Relaxed structures: CaTl2HgF6

One point defect at a time was put into CaTl2HgF6: F vacancy (site 5 of 6); Tl vacancy (6-fold site). The perfect cell has 30 atoms. Its lattice was held, and the atoms relaxed.

CaTl2HgF6 (P1), relaxed in HSE06:
30
Lattice="3.2303 -1.8744 -5.2237 -6.2847 3.562 -5.2117 3.1916 9.1319 -5.2214" pbc="T T T"
F -1.14 6.098 -12.693
F 0.422 8.892 -12.721
F 1.472 4.632 -10.633
F 3.058 7.362 -10.609
F -1.712 10.113 -10.628
Tl 0.195 7.211 -10.437
F -1.693 4.536 -10.005
F 1.453 10.061 -10.007
Hg 0.143 3.561 -9.054
Hg -3.041 9.042 -9.049
F -4.349 2.546 -8.095
F 1.982 2.59 -8.103
F -1.203 8.071 -8.098
Tl 0.09 -0.093 -7.671
Tl -3.094 5.388 -7.666
Tl 3.236 5.433 -7.674
F -1.186 2.492 -7.474
F 0.376 5.286 -7.502
F 1.96 8.017 -7.477
Ca -3.045 1.735 -6.441
Ca 3.286 1.78 -6.448
Ca 0.101 7.261 -6.443
F 1.427 1.025 -5.414
F -3.319 3.711 -5.383
F 3.012 3.756 -5.39
Tl -6.181 3.56 -5.211
Tl 0.149 3.604 -5.218
F 1.407 6.455 -4.789
Hg 0.098 -0.046 -3.835
F 0.331 1.679 -2.283

CaTl2HgF6 (P1), relaxed in PBEsol:
30
Lattice="3.2064 -1.8704 -5.2037 -6.1815 3.4942 -5.1353 3.1431 8.9464 -5.1575" pbc="T T T"
Tl 3.243 8.822 -12.767
F -1.042 5.924 -12.512
F 0.482 8.664 -12.543
F 2.993 7.208 -10.559
F -1.72 9.921 -10.56
Tl 0.228 7.041 -10.336
F -1.691 4.421 -9.852
F 1.396 9.844 -9.844
Hg 0.166 3.462 -8.972
Hg -2.984 8.856 -8.934
F -4.207 2.488 -8.062
F 2.031 2.518 -8.092
F -1.119 7.911 -8.054
Tl -3.05 5.27 -7.572
Tl 3.187 5.299 -7.602
F 0.426 5.141 -7.377
F -1.098 2.401 -7.346
F 1.989 7.824 -7.338
Ca -2.981 1.686 -6.374
Ca 3.257 1.715 -6.405
Ca 0.107 7.109 -6.366
F 1.375 1.004 -5.433
F -3.3 3.655 -5.363
F 2.937 3.684 -5.393
F -1.776 6.397 -5.394
Tl 0.172 3.518 -5.17
Tl -6.065 3.489 -5.14
F 1.34 6.32 -4.678
Hg 0.11 -0.061 -3.807
F 0.37 1.617 -2.211

CaTl2HgF6 (P1), relaxed in r2SCAN:
30
Lattice="3.2181 -1.8761 -5.2258 -6.2147 3.5128 -5.1664 3.1435 8.9704 -5.1849" pbc="T T T"
Tl 3.249 8.85 -12.839
F -1.076 5.96 -12.592
F 0.45 8.699 -12.623
F 3.008 7.225 -10.598
F -1.73 9.944 -10.601
Tl 0.207 7.069 -10.382
F -1.693 4.426 -9.934
F 1.402 9.861 -9.927
Hg 0.157 3.476 -9.018
Hg -3.012 8.888 -8.984
F -4.252 2.512 -8.074
F 2.011 2.535 -8.1
F -1.158 7.947 -8.067
Tl -3.064 5.291 -7.621
Tl 3.2 5.314 -7.647
F -1.125 2.424 -7.399
F 0.402 5.164 -7.43
F 1.969 7.859 -7.392
Ca -2.999 1.697 -6.408
Ca 3.264 1.72 -6.434
Ca 0.095 7.132 -6.401
F 1.39 0.996 -5.442
F -3.305 3.667 -5.379
F 2.959 3.689 -5.405
F -1.779 6.408 -5.409
Tl -6.106 3.51 -5.163
Tl 0.158 3.533 -5.189
F 1.353 6.325 -4.734
Hg 0.108 -0.059 -3.825
F 0.353 1.628 -2.238

CaTl2HgF6 (P1), relaxed in r2SCAN+rVV10:
30
Lattice="3.2077 -1.8715 -5.2193 -6.1647 3.4798 -5.1329 3.1124 8.8621 -5.1607" pbc="T T T"
F 0.461 8.576 -12.557
F -1.044 5.88 -12.527
F 2.985 7.137 -10.573
F -1.727 9.824 -10.565
Tl 0.206 6.973 -10.326
F -1.68 4.378 -9.878
F 1.381 9.75 -9.868
Hg 0.167 3.425 -8.985
Hg -2.989 8.787 -8.936
F -4.201 2.467 -8.053
F 2.016 2.477 -8.091
F -1.14 7.838 -8.043
Tl 0.126 -0.124 -7.644
Tl -3.03 5.238 -7.595
Tl 3.187 5.248 -7.633
F -1.095 2.39 -7.356
F 0.409 5.086 -7.386
F 1.965 7.762 -7.346
Ca -2.967 1.675 -6.38
Ca 3.249 1.686 -6.418
Ca 0.093 7.047 -6.37
F 1.377 0.972 -5.442
F -3.283 3.636 -5.364
F 2.934 3.647 -5.402
F -1.779 6.334 -5.394
Tl 0.155 3.483 -5.155
Tl -6.062 3.472 -5.117
F 1.329 6.26 -4.697
Hg 0.115 -0.065 -3.814
F 0.357 1.596 -2.215

A neutral F vacancy (site 5 of 6) in CaTl2HgF6 (P1), 30-atom cell, spin-polarized, relaxed in HSE06:
29
Lattice="3.2303 -1.8744 -5.2237 -6.2847 3.562 -5.2117 3.1916 9.1319 -5.2214" pbc="T T T"
Tl 0.279 10.628 -15.441
F 0.522 9.113 -13.117
F -1.539 6.33 -12.911
Ca 0.09 10.782 -11.656
F 3.228 7.524 -10.753
F -1.757 9.863 -10.774
F 1.612 4.913 -10.4
Tl 0.361 7.23 -10.211
F 1.415 9.901 -10.074
F -1.563 4.495 -9.907
Hg -3.077 8.964 -9.06
Hg 0.481 3.358 -8.902
F -4.371 2.627 -8.068
F -1.323 7.991 -8.067
F 1.814 7.82 -7.878
Tl 0.187 -0.002 -7.729
Tl 3.218 5.332 -7.723
Tl -2.572 5.112 -7.57
F -1.364 2.766 -7.274
F 0.073 5.299 -7.31
Ca 0.142 7.349 -6.433
Ca 3.445 1.68 -6.268
F 1.391 1.193 -5.493
F 2.842 3.702 -5.482
F -3.518 3.439 -5.155
Tl 0.149 3.585 -5.112
F 1.566 6.635 -4.856
Hg 0.146 0.025 -3.847
F -0.068 1.889 -2.489

A neutral F vacancy (site 5 of 6) in CaTl2HgF6 (P1), 30-atom cell, spin-polarized, relaxed in PBEsol:
29
Lattice="3.2064 -1.8704 -5.2037 -6.1815 3.4942 -5.1353 3.1431 8.9464 -5.1575" pbc="T T T"
F 0.651 8.903 -12.992
F -1.444 6.213 -12.68
Ca 0.095 10.54 -11.556
F 3.134 7.41 -10.776
F -1.802 9.682 -10.756
F 1.585 4.781 -10.358
Tl 0.361 7.079 -10.182
Tl -2.921 12.247 -10.149
F 1.308 9.683 -9.885
F -1.472 4.376 -9.746
Hg -3.018 8.793 -8.95
Hg 0.563 3.219 -8.807
F -4.168 2.614 -8.082
F -1.289 7.671 -8.066
F 1.849 7.553 -7.806
Tl 0.251 0.124 -7.693
Tl 3.068 5.096 -7.674
Tl -2.507 5.001 -7.448
F -1.229 2.656 -7.108
F 0.169 5.109 -7.115
Ca 0.15 7.211 -6.381
Ca 3.426 1.611 -6.169
F 1.347 1.186 -5.447
F 2.756 3.618 -5.417
F -3.465 3.405 -5.17
Tl 0.11 3.524 -5.008
F 1.507 6.6 -4.716
Hg 0.143 0 -3.825
F -0.067 1.798 -2.364

A neutral F vacancy (site 5 of 6) in CaTl2HgF6 (P1), 30-atom cell, spin-polarized, relaxed in r2SCAN:
29
Lattice="3.2181 -1.8761 -5.2258 -6.2147 3.5128 -5.1664 3.1435 8.9704 -5.1849" pbc="T T T"
F 0.56 8.946 -13.066
F -1.501 6.232 -12.799
Ca 0.088 10.581 -11.596
F 3.137 7.384 -10.735
F -1.79 9.739 -10.734
F 1.578 4.756 -10.408
Tl 0.352 7.07 -10.181
Tl -2.924 12.309 -10.164
F 1.363 9.726 -9.982
F -1.49 4.38 -9.816
Hg -3.047 8.805 -8.989
Hg 0.553 3.235 -8.817
F -4.246 2.587 -8.069
F -1.284 7.801 -8.053
F 1.799 7.634 -7.85
Tl 0.216 0.003 -7.721
Tl 3.161 5.192 -7.705
Tl -2.559 5.033 -7.514
F -1.295 2.702 -7.218
F 0.107 5.161 -7.244
Ca 0.139 7.219 -6.395
Ca 3.433 1.613 -6.218
F 1.358 1.164 -5.496
F 2.795 3.632 -5.465
F -3.455 3.436 -5.184
Tl 0.121 3.532 -5.072
F 1.519 6.542 -4.788
Hg 0.16 0.013 -3.833
F -0.084 1.83 -2.424

A neutral F vacancy (site 5 of 6) in CaTl2HgF6 (P1), 30-atom cell, spin-polarized, relaxed in r2SCAN+rVV10:
29
Lattice="3.2077 -1.8715 -5.2193 -6.1647 3.4798 -5.1329 3.1124 8.8621 -5.1607" pbc="T T T"
F 0.584 8.81 -12.99
F -1.435 6.158 -12.685
Ca 0.089 10.449 -11.551
F 3.088 7.291 -10.71
F -1.802 9.644 -10.703
F 1.548 4.649 -10.423
Tl 0.329 6.961 -10.179
Tl -2.91 12.192 -10.146
F 1.329 9.615 -9.913
F -1.447 4.31 -9.758
Hg -3.022 8.701 -8.941
Hg 0.588 3.165 -8.762
F -4.165 2.561 -8.068
F -1.248 7.69 -8.047
F 1.824 7.535 -7.779
Tl 0.224 0.003 -7.711
Tl 3.123 5.113 -7.69
Tl -2.573 4.996 -7.478
F -1.249 2.66 -7.172
F 0.135 5.076 -7.205
Ca 0.139 7.132 -6.37
Ca 3.416 1.577 -6.18
F 1.335 1.147 -5.487
F 2.764 3.589 -5.446
F -3.416 3.439 -5.206
Tl 0.093 3.504 -5.042
F 1.48 6.468 -4.737
Hg 0.167 0.007 -3.823
F -0.07 1.776 -2.365

A neutral Tl vacancy (6-fold site) in CaTl2HgF6 (P1), 30-atom cell, spin-polarized, relaxed in HSE06:
29
Lattice="3.2303 -1.8744 -5.2237 -6.2847 3.562 -5.2117 3.1916 9.1319 -5.2214" pbc="T T T"
F -0.265 8.863 -12.661
F -1.881 10.203 -10.622
Tl -2.888 1.813 -10.404
Tl 0.141 7.233 -10.353
F -1.412 4.809 -10.152
F 1.466 9.773 -10.183
F 2.968 6.993 -10.038
Hg -3.028 9.067 -9.055
Hg 0.172 3.561 -9.049
F 1.946 2.477 -8.202
F -1.242 7.989 -8.062
F 4.854 7.834 -7.989
F -4.433 7.743 -7.894
Tl -3.08 5.317 -7.716
F 0.87 5.425 -7.651
Tl 3.449 5.807 -7.736
F -1.467 2.814 -7.601
F 2.139 7.89 -7.278
Ca 3.293 1.834 -6.524
Ca -3.034 1.729 -6.392
Ca 0.134 7.269 -6.408
F 3.264 4.064 -5.884
F -1.564 6.068 -5.559
F -3.467 3.69 -5.394
Tl 0.148 3.824 -5.136
F 1.728 1.138 -5.038
F 1.182 6.421 -4.54
Hg 0.09 0.033 -3.86
F 0.328 1.618 -2.189

A neutral Tl vacancy (6-fold site) in CaTl2HgF6 (P1), 30-atom cell, spin-polarized, relaxed in PBEsol:
29
Lattice="3.2064 -1.8704 -5.2037 -6.1815 3.4942 -5.1353 3.1431 8.9464 -5.1575" pbc="T T T"
F -0.246 8.64 -12.512
F -1.857 10.031 -10.521
Tl -2.81 1.723 -10.296
Tl 0.157 7.022 -10.284
F -1.435 4.691 -9.978
F 2.909 6.81 -9.95
F 1.388 9.495 -10.038
Hg 0.203 3.475 -8.979
Hg -2.968 8.862 -8.952
F 1.993 2.401 -8.193
F -1.157 7.792 -8.051
F 4.87 7.702 -7.97
Tl 3.414 5.636 -7.685
F -4.294 7.577 -7.675
Tl -3.037 5.168 -7.645
F 0.899 5.293 -7.543
F -1.347 2.768 -7.411
F 2.144 7.769 -7.161
Ca 3.257 1.768 -6.478
Ca 0.14 7.133 -6.351
Ca -2.965 1.683 -6.322
F 3.201 3.966 -5.834
F -1.576 5.966 -5.551
F -3.43 3.619 -5.332
Tl 0.186 3.724 -5.159
F 1.638 1.22 -5.023
F 1.146 6.253 -4.491
Hg 0.099 0.026 -3.818
F 0.336 1.568 -2.104

A neutral Tl vacancy (6-fold site) in CaTl2HgF6 (P1), 30-atom cell, spin-polarized, relaxed in r2SCAN:
29
Lattice="3.2181 -1.8761 -5.2258 -6.2147 3.5128 -5.1664 3.1435 8.9704 -5.1849" pbc="T T T"
F -0.273 8.676 -12.594
F -1.877 10.052 -10.598
Tl -2.83 1.752 -10.343
Tl 0.134 7.046 -10.342
F -1.439 4.686 -10.068
F 1.379 9.53 -10.101
F 2.922 6.823 -9.982
Hg 0.194 3.495 -9.018
Hg -2.99 8.903 -9.003
F 2.002 2.454 -8.211
F -1.199 7.822 -8.066
F 4.847 7.709 -7.981
Tl -3.053 5.214 -7.682
Tl 3.417 5.647 -7.72
F -4.349 7.632 -7.729
F 0.873 5.31 -7.575
F -1.387 2.771 -7.5
F 2.139 7.778 -7.221
Ca 3.263 1.774 -6.503
Ca -2.988 1.696 -6.362
Ca 0.136 7.161 -6.382
F 3.217 3.971 -5.833
F -1.573 5.983 -5.552
F -3.434 3.643 -5.363
Tl 0.163 3.742 -5.158
F 1.67 1.156 -5.041
F 1.164 6.272 -4.537
Hg 0.089 0.024 -3.837
F 0.338 1.579 -2.137

A neutral Tl vacancy (6-fold site) in CaTl2HgF6 (P1), 30-atom cell, spin-polarized, relaxed in r2SCAN+rVV10:
29
Lattice="3.2077 -1.8715 -5.2193 -6.1647 3.4798 -5.1329 3.1124 8.8621 -5.1607" pbc="T T T"
F -0.254 8.552 -12.536
F -1.873 9.941 -10.573
Tl -2.796 1.721 -10.28
Tl 0.143 6.923 -10.31
F -1.454 4.605 -10.008
F 2.903 6.74 -9.956
F 1.317 9.399 -10.006
Hg 0.208 3.45 -8.989
Hg -2.959 8.804 -8.958
F 2.034 2.441 -8.208
F -1.174 7.717 -8.055
F 4.832 7.607 -7.972
Tl -3.024 5.152 -7.653
Tl 3.393 5.552 -7.699
F -4.295 7.551 -7.649
F 0.867 5.237 -7.529
F -1.336 2.719 -7.448
F 2.143 7.679 -7.183
Ca 3.243 1.738 -6.49
Ca 0.139 7.09 -6.358
Ca -2.952 1.672 -6.33
F 3.175 3.916 -5.807
F -1.584 5.945 -5.538
F -3.402 3.611 -5.339
Tl 0.177 3.682 -5.156
F 1.633 1.154 -5.052
F 1.151 6.199 -4.516
Hg 0.091 0.025 -3.822
F 0.339 1.551 -2.115
